Relaxed structures: GeSi3

One point defect at a time was put into GeSi3: Ge vacancy; Ge interstitial. The perfect cell has 32 atoms. Its lattice was held, and the atoms relaxed.

A neutral Ge vacancy in GeSi3 (Pmma), 32-atom cell, relaxed in r2SCAN (VASP):
{"group": "Fmm2", "cell": {"a": 7.768, "b": 15.535, "c": 21.944}, "sites": [["Ge", "4a", 0, 0, 0.7137], ["Ge", "8c", 0, 0.1257, 0.4049], ["Ge", "8c", 0, 0.1267, 0.9089], ["Ge", "8c", 0, 0.2382, 0.2168], ["Si", "4a", 0, 0, 0.4676], ["Si", "4a", 0, 0, 0.9711], ["Si", "8b", 0.25, 0.25, 0.0342], ["Si", "8b", 0.25, 0.25, 0.2805], ["Si", "8c", 0, 0.1016, 0.1568], ["Si", "8c", 0, 0.1304, 0.6533], ["Si", "8c", 0, 0.2474, 0.4728], ["Si", "8d", 0.2339, 0, 0.7832], ["Si", "8d", 0.2453, 0, 0.5304], ["Si", "16e", 0.2456, 0.1256, 0.8422], ["Si", "16e", 0.2467, 0.1224, 0.0944]]}

A neutral Ge vacancy in GeSi3 (Pmma), 32-atom cell, relaxed in PBEsol (GPAW):
{"group": "Fmm2", "cell": {"a": 7.779, "b": 15.557, "c": 21.963}, "sites": [["Ge", "4a", 0, 0, 0.2841], ["Ge", "8c", 0, 0.1253, 0.0921], ["Ge", "8c", 0, 0.1263, 0.5952], ["Ge", "8c", 0, 0.2372, 0.7835], ["Si", "4a", 0, 0, 0.0283], ["Si", "4a", 0, 0, 0.5324], ["Si", "8b", 0.25, 0.25, 0.2195], ["Si", "8b", 0.25, 0.25, 0.4648], ["Si", "8c", 0, 0.0961, 0.8403], ["Si", "8c", 0, 0.1299, 0.3463], ["Si", "8c", 0, 0.2481, 0.527], ["Si", "8d", 0.2448, 0, 0.4692], ["Si", "8d", 0.2468, 0, 0.7215], ["Si", "16e", 0.2452, 0.1217, 0.9045], ["Si", "16e", 0.2474, 0.1242, 0.1591]]}
